Relaxed structures: ScHf2Rh3

In ScHf2Rh3, every Rh atom was replaced by Cu, Ir or Pt. Each began in the structure of ScHf2Rh3, and the atoms and the lattice relaxed within its symmetry.

ScHf2Rh3 (P4/mmm), relaxed in r2SCAN (our DFT code):
{"group": "P4/mmm", "cell": {"a": 3.168, "c": 10.189}, "sites": [["Hf", "2g", 0, 0, 0.3317], ["Rh", "1d", 0.5, 0.5, 0.5], ["Rh", "2h", 0.5, 0.5, 0.1708], ["Sc", "1a", 0, 0, 0]]}

ScHf2Rh3 (P4/mmm), relaxed in PBEsol (our DFT code):
{"group": "P4/mmm", "cell": {"a": 3.145, "c": 10.121}, "sites": [["Hf", "2g", 0, 0, 0.3313], ["Rh", "1d", 0.5, 0.5, 0.5], ["Rh", "2h", 0.5, 0.5, 0.1688], ["Sc", "1a", 0, 0, 0]]}

ScHf2Rh3 (P4/mmm), relaxed in AM05 (VASP):
{"group": "P4/mmm", "cell": {"a": 3.137, "c": 10.121}, "sites": [["Hf", "2g", 0, 0, 0.3319], ["Rh", "1d", 0.5, 0.5, 0.5], ["Rh", "2h", 0.5, 0.5, 0.1705], ["Sc", "1a", 0, 0, 0]]}

ScHf2Rh3 (P4/mmm), relaxed in r2SCAN+SOC (our DFT code):
{"group": "P4/mmm", "cell": {"a": 3.168, "c": 10.189}, "sites": [["Hf", "2g", 0, 0, 0.3317], ["Rh", "1d", 0.5, 0.5, 0.5], ["Rh", "2h", 0.5, 0.5, 0.1712], ["Sc", "1a", 0, 0, 0]]}

ScHf2Rh3 (P4/mmm), relaxed in TM (VASP):
{"group": "P4/mmm", "cell": {"a": 3.154, "c": 10.163}, "sites": [["Hf", "2g", 0, 0, 0.3322], ["Rh", "1d", 0.5, 0.5, 0.5], ["Rh", "2h", 0.5, 0.5, 0.1709], ["Sc", "1a", 0, 0, 0]]}

ScHf2Rh3 (P4/mmm), relaxed in HISS (our DFT code):
{"group": "P4/mmm", "cell": {"a": 3.16, "c": 10.2}, "sites": [["Hf", "2g", 0, 0, 0.3314], ["Rh", "1d", 0.5, 0.5, 0.5], ["Rh", "2h", 0.5, 0.5, 0.1717], ["Sc", "1a", 0, 0, 0]]}

ScHf2Rh3 (P4/mmm), relaxed in HSE06 (our DFT code):
{"group": "P4/mmm", "cell": {"a": 3.168, "c": 10.189}, "sites": [["Hf", "2g", 0, 0, 0.3315], ["Rh", "1d", 0.5, 0.5, 0.5], ["Rh", "2h", 0.5, 0.5, 0.1707], ["Sc", "1a", 0, 0, 0]]}

ScHf2Rh3 (P4/mmm), relaxed in LDA (SIESTA):
{"group": "P4/mmm", "cell": {"a": 3.116, "c": 10.019}, "sites": [["Hf", "2g", 0, 0, 0.3313], ["Rh", "1d", 0.5, 0.5, 0.5], ["Rh", "2h", 0.5, 0.5, 0.1683], ["Sc", "1a", 0, 0, 0]]}

ScHf2Cu3 (P4/mmm), relaxed in PBEsol (our DFT code):
{"group": "P4/mmm", "cell": {"a": 3.181, "c": 9.725}, "sites": [["Cu", "1d", 0.5, 0.5, 0.5], ["Cu", "2h", 0.5, 0.5, 0.1709], ["Hf", "2g", 0, 0, 0.3337], ["Sc", "1a", 0, 0, 0]]}

ScHf2Cu3 (P4/mmm), relaxed in AM05 (VASP):
{"group": "P4/mmm", "cell": {"a": 3.182, "c": 9.72}, "sites": [["Cu", "1d", 0.5, 0.5, 0.5], ["Cu", "2h", 0.5, 0.5, 0.1724], ["Hf", "2g", 0, 0, 0.3343], ["Sc", "1a", 0, 0, 0]]}

ScHf2Cu3 (P4/mmm), relaxed in r2SCAN+SOC (our DFT code):
{"group": "P4/mmm", "cell": {"a": 3.208, "c": 9.79}, "sites": [["Cu", "1d", 0.5, 0.5, 0.5], ["Cu", "2h", 0.5, 0.5, 0.1746], ["Hf", "2g", 0, 0, 0.3337], ["Sc", "1a", 0, 0, 0]]}

ScHf2Cu3 (P4/mmm), relaxed in HISS (our DFT code):
{"group": "P4/mmm", "cell": {"a": 3.26, "c": 9.756}, "sites": [["Cu", "1d", 0.5, 0.5, 0.5], ["Cu", "2h", 0.5, 0.5, 0.1786], ["Hf", "2g", 0, 0, 0.3351], ["Sc", "1a", 0, 0, 0]]}

ScHf2Cu3 (P4/mmm), relaxed in HSE06 (our DFT code):
{"group": "P4/mmm", "cell": {"a": 3.223, "c": 9.959}, "sites": [["Cu", "1d", 0.5, 0.5, 0.5], ["Cu", "2h", 0.5, 0.5, 0.173], ["Hf", "2g", 0, 0, 0.3333], ["Sc", "1a", 0, 0, 0]]}

ScHf2Cu3 (P4/mmm), relaxed in LDA (SIESTA):
{"group": "P4/mmm", "cell": {"a": 3.131, "c": 9.561}, "sites": [["Cu", "1d", 0.5, 0.5, 0.5], ["Cu", "2h", 0.5, 0.5, 0.1701], ["Hf", "2g", 0, 0, 0.3336], ["Sc", "1a", 0, 0, 0]]}

ScHf2Ir3 (P4/mmm), relaxed in PBEsol (our DFT code):
{"group": "P4/mmm", "cell": {"a": 3.098, "c": 10.483}, "sites": [["Hf", "2g", 0, 0, 0.3293], ["Ir", "1d", 0.5, 0.5, 0.5], ["Ir", "2h", 0.5, 0.5, 0.1656], ["Sc", "1a", 0, 0, 0]]}

ScHf2Ir3 (P4/mmm), relaxed in AM05 (VASP):
{"group": "P4/mmm", "cell": {"a": 3.091, "c": 10.463}, "sites": [["Hf", "2g", 0, 0, 0.3297], ["Ir", "1d", 0.5, 0.5, 0.5], ["Ir", "2h", 0.5, 0.5, 0.1669], ["Sc", "1a", 0, 0, 0]]}

ScHf2Ir3 (P4/mmm), relaxed in r2SCAN+SOC (our DFT code):
{"group": "P4/mmm", "cell": {"a": 3.112, "c": 10.593}, "sites": [["Hf", "2g", 0, 0, 0.3296], ["Ir", "1d", 0.5, 0.5, 0.5], ["Ir", "2h", 0.5, 0.5, 0.1677], ["Sc", "1a", 0, 0, 0]]}

ScHf2Ir3 (P4/mmm), relaxed in TM (VASP):
{"group": "P4/mmm", "cell": {"a": 3.102, "c": 10.507}, "sites": [["Hf", "2g", 0, 0, 0.3302], ["Ir", "1d", 0.5, 0.5, 0.5], ["Ir", "2h", 0.5, 0.5, 0.1679], ["Sc", "1a", 0, 0, 0]]}

ScHf2Ir3 (P4/mmm), relaxed in HISS (our DFT code):
{"group": "P4/mmm", "cell": {"a": 3.097, "c": 10.635}, "sites": [["Hf", "2g", 0, 0, 0.3292], ["Ir", "1d", 0.5, 0.5, 0.5], ["Ir", "2h", 0.5, 0.5, 0.1672], ["Sc", "1a", 0, 0, 0]]}

ScHf2Ir3 (P4/mmm), relaxed in HSE06 (our DFT code):
{"group": "P4/mmm", "cell": {"a": 3.106, "c": 10.632}, "sites": [["Hf", "2g", 0, 0, 0.3291], ["Ir", "1d", 0.5, 0.5, 0.5], ["Ir", "2h", 0.5, 0.5, 0.1667], ["Sc", "1a", 0, 0, 0]]}

ScHf2Ir3 (P4/mmm), relaxed in LDA (SIESTA):
{"group": "P4/mmm", "cell": {"a": 3.075, "c": 10.348}, "sites": [["Hf", "2g", 0, 0, 0.3295], ["Ir", "1d", 0.5, 0.5, 0.5], ["Ir", "2h", 0.5, 0.5, 0.1655], ["Sc", "1a", 0, 0, 0]]}

ScHf2Pt3 (P4/mmm), unstable to distortion according to a learned potential, relaxed in PBEsol (our DFT code):
{"group": "P4/mmm", "cell": {"a": 3.29, "c": 9.854}, "sites": [["Hf", "2g", 0, 0, 0.3326], ["Pt", "1d", 0.5, 0.5, 0.5], ["Pt", "2h", 0.5, 0.5, 0.1719], ["Sc", "1a", 0, 0, 0]]}

ScHf2Pt3 (P4/mmm), unstable to distortion according to a learned potential, relaxed in AM05 (VASP):
{"group": "P4/mmm", "cell": {"a": 3.282, "c": 9.854}, "sites": [["Hf", "2g", 0, 0, 0.3332], ["Pt", "1d", 0.5, 0.5, 0.5], ["Pt", "2h", 0.5, 0.5, 0.1751], ["Sc", "1a", 0, 0, 0]]}

ScHf2Pt3 (P4/mmm), unstable to distortion according to a learned potential, relaxed in r2SCAN+SOC (our DFT code):
{"group": "P4/mmm", "cell": {"a": 3.315, "c": 9.939}, "sites": [["Hf", "2g", 0, 0, 0.3329], ["Pt", "1d", 0.5, 0.5, 0.5], ["Pt", "2h", 0.5, 0.5, 0.1792], ["Sc", "1a", 0, 0, 0]]}

ScHf2Pt3 (P4/mmm), unstable to distortion according to a learned potential, relaxed in TM (VASP):
{"group": "P4/mmm", "cell": {"a": 3.293, "c": 9.884}, "sites": [["Hf", "2g", 0, 0, 0.3335], ["Pt", "1d", 0.5, 0.5, 0.5], ["Pt", "2h", 0.5, 0.5, 0.1756], ["Sc", "1a", 0, 0, 0]]}

ScHf2Pt3 (P4/mmm), unstable to distortion according to a learned potential, relaxed in HISS (our DFT code):
{"group": "P4/mmm", "cell": {"a": 3.33, "c": 10.025}, "sites": [["Hf", "2g", 0, 0, 0.3336], ["Pt", "1d", 0.5, 0.5, 0.5], ["Pt", "2h", 0.5, 0.5, 0.1929], ["Sc", "1a", 0, 0, 0]]}

ScHf2Pt3 (P4/mmm), unstable to distortion according to a learned potential, relaxed in HSE06 (our DFT code):
{"group": "P4/mmm", "cell": {"a": 3.336, "c": 10.025}, "sites": [["Hf", "2g", 0, 0, 0.3332], ["Pt", "1d", 0.5, 0.5, 0.5], ["Pt", "2h", 0.5, 0.5, 0.1913], ["Sc", "1a", 0, 0, 0]]}

ScHf2Pt3 (P4/mmm), unstable to distortion according to a learned potential, relaxed in LDA (SIESTA):
{"group": "P4/mmm", "cell": {"a": 3.256, "c": 9.751}, "sites": [["Hf", "2g", 0, 0, 0.3326], ["Pt", "1d", 0.5, 0.5, 0.5], ["Pt", "2h", 0.5, 0.5, 0.1709], ["Sc", "1a", 0, 0, 0]]}

ScHf2Cu3 (P4/mmm), held on the lattice of ScHf2Rh3, relaxed in r2SCAN (our DFT code):
{"group": "P4/mmm", "cell": {"a": 3.168, "c": 10.19}, "sites": [["Cu", "1d", 0.5, 0.5, 0.5], ["Cu", "2h", 0.5, 0.5, 0.1731], ["Hf", "2g", 0, 0, 0.3338], ["Sc", "1a", 0, 0, 0]]}

ScHf2Cu3 (P4/mmm), held on the lattice of ScHf2Rh3, relaxed in PBEsol (our DFT code):
{"group": "P4/mmm", "cell": {"a": 3.145, "c": 10.121}, "sites": [["Cu", "1d", 0.5, 0.5, 0.5], ["Cu", "2h", 0.5, 0.5, 0.1704], ["Hf", "2g", 0, 0, 0.3335], ["Sc", "1a", 0, 0, 0]]}

ScHf2Cu3 (P4/mmm), held on the lattice of ScHf2Rh3, relaxed in AM05 (VASP):
{"group": "P4/mmm", "cell": {"a": 3.136, "c": 10.121}, "sites": [["Cu", "1d", 0.5, 0.5, 0.5], ["Cu", "2h", 0.5, 0.5, 0.1715], ["Hf", "2g", 0, 0, 0.334], ["Sc", "1a", 0, 0, 0]]}

ScHf2Cu3 (P4/mmm), held on the lattice of ScHf2Rh3, relaxed in r2SCAN+SOC (our DFT code):
{"group": "P4/mmm", "cell": {"a": 3.168, "c": 10.189}, "sites": [["Cu", "1d", 0.5, 0.5, 0.5], ["Cu", "2h", 0.5, 0.5, 0.1736], ["Hf", "2g", 0, 0, 0.3338], ["Sc", "1a", 0, 0, 0]]}

ScHf2Cu3 (P4/mmm), held on the lattice of ScHf2Rh3, relaxed in HISS (our DFT code):
{"group": "P4/mmm", "cell": {"a": 3.16, "c": 10.196}, "sites": [["Cu", "1d", 0.5, 0.5, 0.5], ["Cu", "2h", 0.5, 0.5, 0.1713], ["Hf", "2g", 0, 0, 0.3326], ["Sc", "1a", 0, 0, 0]]}

ScHf2Cu3 (P4/mmm), held on the lattice of ScHf2Rh3, relaxed in HSE06 (our DFT code):
{"group": "P4/mmm", "cell": {"a": 3.168, "c": 10.187}, "sites": [["Cu", "1d", 0.5, 0.5, 0.5], ["Cu", "2h", 0.5, 0.5, 0.1705], ["Hf", "2g", 0, 0, 0.3323], ["Sc", "1a", 0, 0, 0]]}

ScHf2Cu3 (P4/mmm), held on the lattice of ScHf2Rh3, relaxed in LDA (SIESTA):
{"group": "P4/mmm", "cell": {"a": 3.116, "c": 10.02}, "sites": [["Cu", "1d", 0.5, 0.5, 0.5], ["Cu", "2h", 0.5, 0.5, 0.171], ["Hf", "2g", 0, 0, 0.3338], ["Sc", "1a", 0, 0, 0]]}
